Relaxed structures: WVO4

Films of WVO4 with (110) faces were cut to different thicknesses. Each has the bulk's composition, and bare surfaces. Indices refer to the conventional cell of the ordered crystal (I41md). The in-plane lattice was held at the bulk's, and all atoms relaxed.

WVO4 (I41md), relaxed in r2SCAN+D3(BJ):
{"group": "I4_1md", "cell": {"a": 6.662, "c": 5.583}, "sites": [["O", "8b", 0, 0.2046, 0.4907], ["O", "8b", 0, 0.2202, 0.9954], ["V", "4a", 0, 0, 0.7809], ["W", "4a", 0, 0, 0.229]]}

The (110) surface of WVO4 (I41md), 4.7 Å film, spin-polarized, relaxed in r2SCAN:
12
Lattice="5.4876 0.0006 0 -2.6325 4.815 0 0 0 17.4194" pbc="T T F"
O 3.85 2.542 6.296
O 1.836 0.499 6.605
W -0.859 3.729 7.45
V 3.261 1.367 7.667
O 0.938 4.396 8.249
O -0.409 2 8.406
O -1.725 4.407 9.014
O 2.254 1.989 9.171
V 1.945 3.775 9.753
W 0.457 1.322 9.969
O 0.52 2.906 10.814
O 5.166 0.135 11.124

The (110) surface of WVO4 (I41md), 4.7 Å film, spin-polarized, relaxed in PBEsol:
12
Lattice="5.4727 0.0008 0 -2.6252 4.8019 0 0 0 17.4194" pbc="T T F"
O 3.875 2.527 6.285
O 1.855 0.543 6.656
W -0.855 3.707 7.475
V 3.251 1.385 7.667
O 0.92 4.376 8.275
O -0.452 1.958 8.42
O -1.765 4.359 8.999
O 2.233 1.975 9.144
V 1.938 3.786 9.753
W 0.458 1.306 9.944
O 0.542 2.944 10.763
O 5.187 0.126 11.134

The (110) surface of WVO4 (I41md), 7.1 Å film, relaxed in r2SCAN:
18
Lattice="5.4876 0.0006 0 -2.6325 4.815 0 0 0 19.7731" pbc="T T F"
O -1.35 2.532 6.248
O 2.064 0.435 6.672
V 3.518 1.312 7.5
W -0.727 3.652 7.603
O 1.021 4.181 8.281
O -0.321 1.844 8.401
O 2.456 1.848 8.905
O -1.798 4.277 8.993
W 0.815 1.375 9.887
V 2.032 3.427 9.887
O 4.616 0.475 10.78
O 0.443 3.041 10.868
O 1.772 0.603 11.372
O 3.178 2.902 11.492
W 3.553 1.114 12.17
V -0.537 3.716 12.273
O -0.609 2.019 13.101
O 2.869 0.03 13.525

The (110) surface of WVO4 (I41md), 7.1 Å film, relaxed in PBEsol:
18
Lattice="5.4727 0.0008 0 -2.6252 4.8019 0 0 0 19.7731" pbc="T T F"
O -1.345 2.498 6.258
O 2.068 0.439 6.662
V 3.491 1.3 7.513
W -0.726 3.641 7.598
O 1.009 4.194 8.298
O -0.345 1.848 8.423
O 2.433 1.871 8.886
O -1.803 4.27 8.989
W 0.807 1.361 9.887
V 2.038 3.437 9.887
O 4.611 0.467 10.784
O 0.474 3.032 10.887
O 1.786 0.584 11.35
O 3.196 2.898 11.475
W 3.543 1.11 12.175
V -0.534 3.687 12.26
O -0.607 2.025 13.112
O 2.837 0.019 13.515

The (110) surface of WVO4 (I41md), 9.4 Å film, relaxed in r2SCAN:
24
Lattice="5.4876 0.0006 0 -2.6325 4.815 0 0 0 22.1267" pbc="T T F"
O 3.984 2.603 6.264
O 2.014 0.46 6.657
V 3.434 1.36 7.533
W -0.808 3.69 7.61
O 0.954 4.25 8.248
O -0.368 1.899 8.383
O 2.36 1.915 8.877
O -1.893 4.344 8.954
W 0.768 1.388 9.931
V 1.89 3.519 9.858
O 4.562 0.607 10.77
O 0.336 3.032 10.855
O 3.08 3.032 11.272
O 1.818 0.607 11.357
W 3.512 1.388 12.195
V -0.853 3.519 12.269
O -0.384 1.915 13.25
O 0.851 4.344 13.173
O 2.376 1.9 13.743
O -1.79 4.249 13.879
W 1.936 3.69 14.517
V 0.69 1.36 14.593
O 4.757 0.46 15.47
O 1.241 2.603 15.862

The (110) surface of WVO4 (I41md), 9.4 Å film, relaxed in PBEsol:
24
Lattice="5.4727 0.0008 0 -2.6252 4.8019 0 0 0 22.1267" pbc="T T F"
O 3.972 2.58 6.278
O 2.024 0.462 6.651
V 3.411 1.345 7.545
W -0.802 3.68 7.612
O 0.946 4.258 8.258
O -0.391 1.898 8.412
O 2.342 1.929 8.869
O -1.895 4.334 8.952
W 0.762 1.372 9.93
V 1.906 3.519 9.873
O 4.559 0.589 10.776
O 0.355 3.023 10.868
O 3.091 3.023 11.259
O 1.822 0.588 11.351
W 3.498 1.373 12.197
V -0.831 3.519 12.254
O 0.841 4.334 13.175
O -0.394 1.928 13.257
O 2.346 1.898 13.715
O -1.79 4.258 13.869
W 1.934 3.681 14.515
V 0.674 1.344 14.581
O 4.76 0.463 15.475
O 1.236 2.58 15.849

The (110) surface of WVO4 (I41md), 9.4 Å film, relaxed in r2SCAN+D3(BJ):
24
Lattice="5.4755 -0.0015 0 -2.6286 4.8034 0 0 0 22.1267" pbc="T T F"
O 3.971 2.595 6.264
O 1.999 0.464 6.662
V 3.427 1.355 7.535
W -0.807 3.679 7.612
O 0.956 4.236 8.244
O -0.36 1.888 8.377
O 2.361 1.907 8.885
O -1.885 4.328 8.964
W 0.765 1.384 9.931
V 1.884 3.512 9.859
O 4.546 0.606 10.764
O 0.327 3.03 10.847
O 3.065 3.029 11.28
O 1.808 0.607 11.362
W 3.503 1.383 12.195
V -0.853 3.513 12.267
O -0.377 1.908 13.242
O 0.853 4.328 13.163
O 2.377 1.887 13.75
O -1.781 4.236 13.883
W 1.931 3.678 14.515
V 0.689 1.356 14.592
O 4.737 0.463 15.465
O 1.233 2.596 15.863
